Relaxed structures: CePdGa6

In CePdGa6, every Ce atom was replaced by Li, Na or Mg. Each began in the structure of CePdGa6, and the atoms and the lattice relaxed within its symmetry.

CePdGa6 (P4/mmm), spin-polarized, relaxed in PBE (VASP):
{"group": "P4/mmm", "cell": {"a": 4.397, "c": 7.92}, "sites": [["Ce", "1a", 0, 0, 0], ["Ga", "2h", 0.5, 0.5, 0.1509], ["Ga", "4i", 0, 0.5, 0.3265], ["Pd", "1b", 0, 0, 0.5]]}

CePdGa6 (P4/mmm), spin-polarized, relaxed in MS2 (GPAW):
{"group": "P4/mmm", "cell": {"a": 4.314, "c": 7.845}, "sites": [["Ce", "1a", 0, 0, 0], ["Ga", "2h", 0.5, 0.5, 0.1504], ["Ga", "4i", 0, 0.5, 0.3271], ["Pd", "1b", 0, 0, 0.5]]}

LiPdGa6 (P4/mmm), relaxed in PBE (VASP):
{"group": "P4/mmm", "cell": {"a": 4.085, "c": 9.054}, "sites": [["Ga", "2h", 0.5, 0.5, 0.1356], ["Ga", "4i", 0, 0.5, 0.3226], ["Li", "1a", 0, 0, 0], ["Pd", "1b", 0, 0, 0.5]]}

LiPdGa6 (P4/mmm), relaxed in MS2 (GPAW):
{"group": "P4/mmm", "cell": {"a": 3.994, "c": 8.981}, "sites": [["Ga", "2h", 0.5, 0.5, 0.1351], ["Ga", "4i", 0, 0.5, 0.323], ["Li", "1a", 0, 0, 0], ["Pd", "1b", 0, 0, 0.5]]}

NaPdGa6 (P4/mmm), relaxed in MS2 (GPAW):
{"group": "P4/mmm", "cell": {"a": 4.197, "c": 8.518}, "sites": [["Ga", "2h", 0.5, 0.5, 0.1446], ["Ga", "4i", 0, 0.5, 0.3299], ["Na", "1a", 0, 0, 0], ["Pd", "1b", 0, 0, 0.5]]}

MgPdGa6 (P4/mmm), relaxed in MS2 (GPAW):
{"group": "P4/mmm", "cell": {"a": 3.976, "c": 9.094}, "sites": [["Ga", "2h", 0.5, 0.5, 0.1349], ["Ga", "4i", 0, 0.5, 0.3226], ["Mg", "1a", 0, 0, 0], ["Pd", "1b", 0, 0, 0.5]]}

LiPdGa6 (P4/mmm), held on the lattice of CePdGa6, relaxed in PBE (VASP):
{"group": "P4/mmm", "cell": {"a": 4.396, "c": 7.92}, "sites": [["Ga", "2h", 0.5, 0.5, 0.1507], ["Ga", "4i", 0, 0.5, 0.3264], ["Li", "1a", 0, 0, 0], ["Pd", "1b", 0, 0, 0.5]]}

LiPdGa6 (P4/mmm), held on the lattice of CePdGa6, relaxed in MS2 (GPAW):
{"group": "P4/mmm", "cell": {"a": 4.313, "c": 7.848}, "sites": [["Ga", "2h", 0.5, 0.5, 0.15], ["Ga", "4i", 0, 0.5, 0.3271], ["Li", "1a", 0, 0, 0], ["Pd", "1b", 0, 0, 0.5]]}
